Relaxed structures: Ba2SH2

Hydrostatic pressure was applied to Ba2SH2. The atoms and the lattice relaxed at each pressure.

Ba2SH2 (P-3m1), relaxed in LDA (GPAW):
{"group": "P-3m1", "cell": {"a": 4.419, "c": 7.177}, "sites": [["Ba", "2d", "1/3", "2/3", 0.2519], ["H", "2d", "1/3", "2/3", 0.6223], ["S", "1a", 0, 0, 0]]}

Ba2SH2 (P-3m1), relaxed in r2SCAN+D3(BJ) (our DFT code):
{"group": "P-3m1", "cell": {"a": 4.49, "c": 7.315}, "sites": [["Ba", "2d", "1/3", "2/3", 0.2517], ["H", "2d", "1/3", "2/3", 0.6211], ["S", "1a", 0, 0, 0]]}

Ba2SH2 (P-3m1), at 1.5 GPa, relaxed in r2SCAN (our DFT code):
{"group": "P-3m1", "cell": {"a": 4.453, "c": 7.262}, "sites": [["Ba", "2d", "1/3", "2/3", 0.2525], ["H", "2d", "1/3", "2/3", 0.6213], ["S", "1a", 0, 0, 0]]}

Ba2SH2 (P-3m1), at 1.5 GPa, relaxed in PBEsol (VASP):
{"group": "P-3m1", "cell": {"a": 4.39, "c": 7.145}, "sites": [["Ba", "2d", "1/3", "2/3", 0.253], ["H", "2d", "1/3", "2/3", 0.6224], ["S", "1a", 0, 0, 0]]}

Ba2SH2 (P-3m1), at 1.5 GPa, relaxed in LDA (GPAW):
{"group": "P-3m1", "cell": {"a": 4.366, "c": 7.1}, "sites": [["Ba", "2d", "1/3", "2/3", 0.2533], ["H", "2d", "1/3", "2/3", 0.6228], ["S", "1a", 0, 0, 0]]}

Ba2SH2 (P-3m1), at 1.5 GPa, relaxed in r2SCAN+D3(BJ) (our DFT code):
{"group": "P-3m1", "cell": {"a": 4.43, "c": 7.231}, "sites": [["Ba", "2d", "1/3", "2/3", 0.2531], ["H", "2d", "1/3", "2/3", 0.6214], ["S", "1a", 0, 0, 0]]}

Ba2SH2 (P-3m1), at 3 GPa, relaxed in r2SCAN (our DFT code):
{"group": "P-3m1", "cell": {"a": 4.4, "c": 7.188}, "sites": [["Ba", "2d", "1/3", "2/3", 0.2538], ["H", "2d", "1/3", "2/3", 0.6216], ["S", "1a", 0, 0, 0]]}

Ba2SH2 (P-3m1), at 3 GPa, relaxed in PBEsol (VASP):
{"group": "P-3m1", "cell": {"a": 4.34, "c": 7.072}, "sites": [["Ba", "2d", "1/3", "2/3", 0.2544], ["H", "2d", "1/3", "2/3", 0.6231], ["S", "1a", 0, 0, 0]]}

Ba2SH2 (P-3m1), at 3 GPa, relaxed in LDA (GPAW):
{"group": "P-3m1", "cell": {"a": 4.319, "c": 7.032}, "sites": [["Ba", "2d", "1/3", "2/3", 0.2546], ["H", "2d", "1/3", "2/3", 0.6235], ["S", "1a", 0, 0, 0]]}

Ba2SH2 (P-3m1), at 3 GPa, relaxed in r2SCAN+D3(BJ) (our DFT code):
{"group": "P-3m1", "cell": {"a": 4.378, "c": 7.16}, "sites": [["Ba", "2d", "1/3", "2/3", 0.2544], ["H", "2d", "1/3", "2/3", 0.6218], ["S", "1a", 0, 0, 0]]}

Ba2SH2 (P-3m1), at 4.5 GPa, relaxed in r2SCAN (our DFT code):
{"group": "P-3m1", "cell": {"a": 4.353, "c": 7.123}, "sites": [["Ba", "2d", "1/3", "2/3", 0.255], ["H", "2d", "1/3", "2/3", 0.6221], ["S", "1a", 0, 0, 0]]}

Ba2SH2 (P-3m1), at 4.5 GPa, relaxed in PBEsol (VASP):
{"group": "P-3m1", "cell": {"a": 4.296, "c": 7.008}, "sites": [["Ba", "2d", "1/3", "2/3", 0.2556], ["H", "2d", "1/3", "2/3", 0.6238], ["S", "1a", 0, 0, 0]]}

Ba2SH2 (P-3m1), at 4.5 GPa, relaxed in LDA (GPAW):
{"group": "P-3m1", "cell": {"a": 4.278, "c": 6.97}, "sites": [["Ba", "2d", "1/3", "2/3", 0.2559], ["H", "2d", "1/3", "2/3", 0.6244], ["S", "1a", 0, 0, 0]]}

Ba2SH2 (P-3m1), at 4.5 GPa, relaxed in r2SCAN+D3(BJ) (our DFT code):
{"group": "P-3m1", "cell": {"a": 4.332, "c": 7.097}, "sites": [["Ba", "2d", "1/3", "2/3", 0.2556], ["H", "2d", "1/3", "2/3", 0.6222], ["S", "1a", 0, 0, 0]]}

Ba2SH2 (P-3m1), at 6 GPa, relaxed in r2SCAN (our DFT code):
{"group": "P-3m1", "cell": {"a": 4.311, "c": 7.065}, "sites": [["Ba", "2d", "1/3", "2/3", 0.2562], ["H", "2d", "1/3", "2/3", 0.6225], ["S", "1a", 0, 0, 0]]}

Ba2SH2 (P-3m1), at 6 GPa, relaxed in PBEsol (VASP):
{"group": "P-3m1", "cell": {"a": 4.256, "c": 6.948}, "sites": [["Ba", "2d", "1/3", "2/3", 0.2569], ["H", "2d", "1/3", "2/3", 0.6247], ["S", "1a", 0, 0, 0]]}

Ba2SH2 (P-3m1), at 6 GPa, relaxed in LDA (GPAW):
{"group": "P-3m1", "cell": {"a": 4.241, "c": 6.911}, "sites": [["Ba", "2d", "1/3", "2/3", 0.2571], ["H", "2d", "1/3", "2/3", 0.6254], ["S", "1a", 0, 0, 0]]}

Ba2SH2 (P-3m1), at 6 GPa, relaxed in r2SCAN+D3(BJ) (our DFT code):
{"group": "P-3m1", "cell": {"a": 4.291, "c": 7.04}, "sites": [["Ba", "2d", "1/3", "2/3", 0.2568], ["H", "2d", "1/3", "2/3", 0.6227], ["S", "1a", 0, 0, 0]]}
